Relaxed structures: TiMoN2

Hydrostatic pressure was applied to TiMoN2. The atoms and the lattice relaxed at each pressure.

TiMoN2 (P-3m1), at 5 GPa, relaxed in PBEsol (VASP):
{"group": "P-3m1", "cell": {"a": 2.818, "c": 5.51}, "sites": [["Mo", "1b", 0, 0, 0.5], ["N", "2d", "1/3", "2/3", 0.7581], ["Ti", "1a", 0, 0, 0]]}

TiMoN2 (P-3m1), at 10 GPa, relaxed in PBEsol (VASP):
{"group": "P-3m1", "cell": {"a": 2.803, "c": 5.492}, "sites": [["Mo", "1b", 0, 0, 0.5], ["N", "2d", "1/3", "2/3", 0.7583], ["Ti", "1a", 0, 0, 0]]}

TiMoN2 (P-3m1), at 15 GPa, relaxed in PBEsol (VASP):
{"group": "P-3m1", "cell": {"a": 2.789, "c": 5.475}, "sites": [["Mo", "1b", 0, 0, 0.5], ["N", "2d", "1/3", "2/3", 0.7584], ["Ti", "1a", 0, 0, 0]]}
